Relaxed structures: InGaTe3

In InGaTe3, a fraction x of the Te atoms was replaced by S. Every composition used one cell of 10 atoms with 6 of these sites, and the atoms and the lattice relaxed.

InGaTe3 (Cmc21), relaxed in PBEsol+D3(BJ) (GPAW):
{"group": "Cmc2_1", "cell": {"a": 4.192, "b": 20.641, "c": 6.799}, "sites": [["Ga", "4a", 0, 0.3862, 0.9376], ["In", "4a", 0, 0.1612, 0.0046], ["Te", "4a", 0, 0.0519, 0.2892], ["Te", "4a", 0, 0.2752, 0.7466], ["Te", "4a", 0, 0.4079, 0.3107]]}

InGaTe3 (Cmc21), relaxed in r2SCAN+D3(BJ)+SOC (our DFT code):
{"group": "Cmc2_1", "cell": {"a": 4.236, "b": 21.862, "c": 6.969}, "sites": [["Ga", "4a", 0, 0.3811, 0.5615], ["In", "4a", 0, 0.1643, 0.4965], ["Te", "4a", 0, 0.0617, 0.2087], ["Te", "4a", 0, 0.2758, 0.7493], ["Te", "4a", 0, 0.4001, 0.1951]]}

InGaTe2S (Cm), relaxed in BEEF-vdW (VASP):
{"group": "Cm", "cell": {"a": 21.995, "b": 4.163, "c": 6.924, "beta": 95.09}, "sites": [["Ga", "2a", 0.1318, 0.5, 0.4175], ["Ga", "2a", 0.3823, 0, 0.9484], ["In", "2a", 0.1692, 0, 0.0092], ["In", "2a", 0.329, 0.5, 0.5042], ["S", "2a", 0.2214, 0.5, 0.2546], ["S", "2a", 0.421, 0.5, 0.8212], ["Te", "2a", 0.0675, 0, 0.262], ["Te", "2a", 0.104, 0.5, 0.7782], ["Te", "2a", 0.2725, 0, 0.7497], ["Te", "2a", 0.4012, 0, 0.3327]]}

InGaTe2S (Cm), relaxed in HSE06+D3(BJ) (our DFT code):
{"group": "Cm", "cell": {"a": 20.316, "b": 4.033, "c": 6.686, "beta": 96.66}, "sites": [["Ga", "2a", 0.1278, 0.5, 0.4169], ["Ga", "2a", 0.3883, 0, 0.9545], ["In", "2a", 0.1661, 0, 0.005], ["In", "2a", 0.3323, 0.5, 0.5061], ["S", "2a", 0.2221, 0.5, 0.2522], ["S", "2a", 0.4291, 0.5, 0.8252], ["Te", "2a", 0.0597, 0, 0.2525], ["Te", "2a", 0.0946, 0.5, 0.7731], ["Te", "2a", 0.2712, 0, 0.7489], ["Te", "2a", 0.4088, 0, 0.3433]]}

InGaTeS2 (Cmc21), relaxed in rVV10 (our DFT code):
{"group": "Cmc2_1", "cell": {"a": 4.117, "b": 19.967, "c": 6.424}, "sites": [["Ga", "4a", 0, 0.3794, 0.951], ["In", "4a", 0, 0.1714, 0.9917], ["S", "4a", 0, 0.2789, 0.759], ["S", "4a", 0, 0.3864, 0.3035], ["Te", "4a", 0, 0.0548, 0.2837]]}

InGaTeS2 (Cmc21), relaxed in PBEsol+D3(BJ) (GPAW):
{"group": "Cmc2_1", "cell": {"a": 3.975, "b": 19.056, "c": 6.242}, "sites": [["Ga", "4a", 0, 0.3822, 0.5517], ["In", "4a", 0, 0.1698, 0.5029], ["S", "4a", 0, 0.2781, 0.7473], ["S", "4a", 0, 0.3897, 0.1917], ["Te", "4a", 0, 0.0488, 0.2176]]}

InGaTeS2 (Cmc21), relaxed in BEEF-vdW (VASP):
{"group": "Cmc2_1", "cell": {"a": 4.112, "b": 21.105, "c": 6.42}, "sites": [["Ga", "4a", 0, 0.3724, 0.9503], ["In", "4a", 0, 0.1752, 0.9911], ["S", "4a", 0, 0.2776, 0.7603], ["S", "4a", 0, 0.3788, 0.3026], ["Te", "4a", 0, 0.0653, 0.2844]]}

InGaTeS2 (Cmc21), relaxed in r2SCAN+D3(BJ)+SOC (our DFT code):
{"group": "Cmc2_1", "cell": {"a": 4.016, "b": 20.092, "c": 6.309}, "sites": [["Ga", "4a", 0, 0.3767, 0.9494], ["In", "4a", 0, 0.1729, 0.9942], ["S", "4a", 0, 0.2783, 0.758], ["S", "4a", 0, 0.3822, 0.3024], ["Te", "4a", 0, 0.0585, 0.2847]]}

InGaTeS2 (Cmc21), relaxed in HSE06+D3(BJ) (our DFT code):
{"group": "Cmc2_1", "cell": {"a": 3.981, "b": 19.436, "c": 6.256}, "sites": [["Ga", "4a", 0, 0.3795, 0.9495], ["In", "4a", 0, 0.1711, 0.9949], ["S", "4a", 0, 0.2784, 0.7566], ["S", "4a", 0, 0.3857, 0.3043], ["Te", "4a", 0, 0.0538, 0.2835]]}

InGaTeS2 (Cmc21), relaxed in LDA (CP2K):
{"group": "Cmc2_1", "cell": {"a": 3.99, "b": 19.535, "c": 6.256}, "sites": [["Ga", "4a", 0, 0.3788, 0.9503], ["In", "4a", 0, 0.1716, 0.9939], ["S", "4a", 0, 0.2788, 0.7547], ["S", "4a", 0, 0.3863, 0.3053], ["Te", "4a", 0, 0.0544, 0.2845]]}

In2Ga2TeS5 (Cm), relaxed in BEEF-vdW (VASP):
{"group": "Cm", "cell": {"a": 20.9, "b": 3.961, "c": 6.335, "beta": 91.1}, "sites": [["Ga", "2a", 0.1264, 0.5, 0.5474], ["Ga", "2a", 0.3763, 0, 0.0631], ["In", "2a", 0.1748, 0, 0.0008], ["In", "2a", 0.329, 0.5, 0.5071], ["S", "2a", 0.1198, 0.5, 0.1915], ["S", "2a", 0.2241, 0.5, 0.7397], ["S", "2a", 0.2802, 0, 0.2466], ["S", "2a", 0.3867, 0, 0.7057], ["S", "2a", 0.4218, 0.5, 0.2123], ["Te", "2a", 0.061, 0, 0.7081]]}

In2Ga2TeS5 (Cm), relaxed in HSE06+D3(BJ) (our DFT code):
{"group": "Cm", "cell": {"a": 19.342, "b": 3.857, "c": 6.171, "beta": 90.93}, "sites": [["Ga", "2a", 0.1201, 0.5, 0.5483], ["Ga", "2a", 0.3842, 0, 0.0633], ["In", "2a", 0.1709, 0, 0], ["In", "2a", 0.3322, 0.5, 0.5045], ["S", "2a", 0.1123, 0.5, 0.1904], ["S", "2a", 0.2236, 0.5, 0.7424], ["S", "2a", 0.2811, 0, 0.2466], ["S", "2a", 0.3925, 0, 0.7025], ["S", "2a", 0.4323, 0.5, 0.2135], ["Te", "2a", 0.0509, 0, 0.7107]]}

InGaS3 (Cmc21), relaxed in r2SCAN+D3(BJ)+SOC (our DFT code):
{"group": "Cmc2_1", "cell": {"a": 3.762, "b": 19.227, "c": 6.153}, "sites": [["Ga", "4a", 0, 0.3855, 0.9415], ["In", "4a", 0, 0.1667, 0.9971], ["S", "4a", 0, 0.0648, 0.2909], ["S", "4a", 0, 0.2798, 0.757], ["S", "4a", 0, 0.3967, 0.3022]]}
